Tetragonal TiSnSi2O8 from first principles

This crystal was derived from SiO2 (Fd-3m) by replacing 50% of the Si by Ge in an ordered pattern, then making a 1 + 1 superlattice of Ge and Sn (001) planes, then replacing Ge by Ti.

How was it computed?
We optimised the atoms and lattice with plane-wave PBEsol in GPAW, keeping the symmetry. We then ran the hybrid HSE03 (VASP) on the result. For comparison we relaxed it with the machine-learned potential SevenNet-0.

Computing times, on virtual CPUs of a shared server
Method | k-points | One run
PBEsol (GPAW) | 5×5×4 | 4.4 min on 2 CPUs
SCAN (VASP) | 5×5×4 | not given
HSE03 (VASP) | 3×3×2 | not given
SevenNet-0 | n/a | under 1 s on 1 CPU
One run is the wall time to compute the 12-atom cell from scratch, at fixed geometry with those k-points, plus any analysis of its bands, orbitals and charges, which differs between methods.

A machine-learned potential finds that this structure, once disturbed, distorts and gains at least 31 meV per atom.

Where are the atoms?
The crystal is tetragonal (P-4m2). Its primitive cell in fractional coordinates:
a, b, c = 5.67, 5.67, 8.067 Å; α, β, γ = 90°, 90°, 90°
O 0.767 0 0.3919
O 0.2628 0.5 0.8759
O 0.5 0.733 0.1081
O 0 0.2372 0.6241
O 0.5 0.267 0.1081
O 0 0.7628 0.6241
O 0.233 0 0.3919
O 0.7372 0.5 0.8759
Sn 0.5 0 0.25
Ti 0 0.5 0.75
Si 0.5 0.5 0.992
Si 0 0 0.508

Ti has 4 O at 1.80 Å; Si has 4 O at 1.62 to 1.64 Å; Sn has 4 O at 1.90 Å.

What is known of its stability?
At 0 K, local-orbital LDA in the program CP2K finds it unstable, with imaginary vibration at the zone centre (down to 119i cm⁻¹).

What does the calculation predict?
Property | Method and value
Band gap (eV) | PBEsol gives 3.61, HSE03 gives 5.12
Formation energy (eV/atom) | PBEsol gives −2.426, SevenNet-0 gives −2.497
Volume per atom (Å³) | PBEsol gives 21.61, SevenNet-0 gives 21.88
Highest TO phonon at Γ (cm⁻¹) | SevenNet-0 gives 1128

In PBEsol the gap is nearly direct; the valence edge is mainly O p.